Crystal record: LiSbSe2 (P3m1)

LiSbSe2 was built from CuSbTe2 (P3m1; itself made from MgTe by substitution) by replacing Te by Se, then replacing Cu by Li.

How was it computed?
PBEsol: plane-wave DFT (VASP), gave the structure
HSE06: hybrid DFT (VASP), at the PBEsol geometry
MACE-MPA-0: machine-learned potential, relaxed for itself

Computing times, on virtual CPUs of a shared server
Method | k-points | One run
PBEsol (VASP) | 10×10×5 | 36 s on 1 CPU
TPSS (VASP) | 10×10×5 | 3.9 min on 1 CPU
HSE06 (VASP) | 6×6×3 | 3.2 min on 2 CPUs
MACE-MPA-0 | n/a | under 1 s on 1 CPU
One run is the wall time to compute the 4-atom cell from scratch, at fixed geometry with those k-points, plus any analysis of its bands, orbitals and charges, which differs between methods.

The cell's proportions changed by 50% as it relaxed. A machine-learned potential finds that this structure, once disturbed, distorts and gains at least 74 meV per atom.

What does the calculation predict?
Property | PBEsol | HSE06 | MACE-MPA-0
Band gap (eV) | 0.38 | 0.65 | n/a
Formation energy (eV/atom) | −0.529 | n/a | −0.539
Volume per atom (Å³) | 28.07 | n/a | 29.52
Harmonic-mean hole mass (m_e) | 0.07 | n/a | n/a
Highest TO phonon at Γ (cm⁻¹) | 220 | n/a | 202

In PBEsol the gap is direct; the valence edge is mainly Se p and Sb s; the conduction edge is mainly Sb p.

What is known of its stability?
At 0 K, PBEsol finds no imaginary vibration at the zone centre, though MACE-MPA-0 finds it unstable against strain.

Where are the atoms?
The crystal is trigonal (P3m1). Its primitive cell in POSCAR format:
LiSbSe2
1.0
4.741 0 0
-2.3705 4.1058 0
0 0 5.7683
Li Sb Se
1 1 2
Direct
0.3333 0.6667 0.934
0.6667 0.3333 0.4782
0.3333 0.6667 0.4091
0.6667 0.3333 0.9187

Li has 5 Se at 2.74 to 3.03 Å; Sb has 5 Se at 2.54 to 3.23 Å.